Relaxed structures: Li4OI2

Sheets with different numbers of (001) layers were taken from layered Li4OI2, stacked as in the bulk. Each sheet stands free in vacuum, and its atoms and in-plane lattice relaxed.

Li4OI2 (I4/mmm), relaxed in PBE+D3(BJ) (VASP):
{"group": "I4/mmm", "cell": {"a": 4.032, "c": 14.83}, "sites": [["I", "4e", 0, 0, 0.3474], ["Li", "4c", 0, 0.5, 0], ["Li", "4e", 0, 0, 0.1251], ["O", "2a", 0, 0, 0]]}

A sheet of Li4OI2 (I4/mmm), 1 layer, relaxed in PBE+D3(BJ) (VASP):
7
Lattice="3.9853 0 0 0 3.9853 0 0 0 17.5911" pbc="T T F"
I 1.993 1.993 6.406
Li 0 0 6.95
O 0 0 8.796
Li 1.993 0 8.796
Li 0 1.993 8.796
Li 0 0 10.641
I 1.993 1.993 11.186

A sheet of Li4OI2 (I4/mmm), 2 layers, relaxed in PBE+D3(BJ) (VASP):
14
Lattice="4.0029 0 0 0 4.0029 0 0 0 25.1875" pbc="T T F"
I 2.001 2.001 6.438
Li 0 0 6.975
O 0 0 8.819
Li 2.001 0 8.811
Li 0 2.001 8.811
Li 0 0 10.676
I 2.001 2.001 11.115
I 0 0 14.072
Li 2.001 2.001 14.511
Li 2.001 0 16.376
Li 0 2.001 16.376
O 2.001 2.001 16.369
Li 2.001 2.001 18.212
I 0 0 18.75

A sheet of Li4OI2 (I4/mmm), 3 layers, relaxed in PBE+D3(BJ) (VASP):
21
Lattice="4.0108 0 0 0 4.0108 0 0 0 32.784" pbc="T T F"
I 2.005 2.005 6.489
Li 0 0 7.025
O 0 0 8.869
Li 2.005 0 8.859
Li 0 2.005 8.859
Li 0 0 10.73
I 2.005 2.005 11.156
I 0 0 14.101
Li 2.005 2.005 14.533
Li 2.005 0 16.392
Li 0 2.005 16.392
O 2.005 2.005 16.392
Li 2.005 2.005 18.251
I 0 0 18.683
I 2.005 2.005 21.628
Li 0 0 22.054
O 0 0 23.915
Li 2.005 0 23.925
Li 0 2.005 23.925
Li 0 0 25.759
I 2.005 2.005 26.295
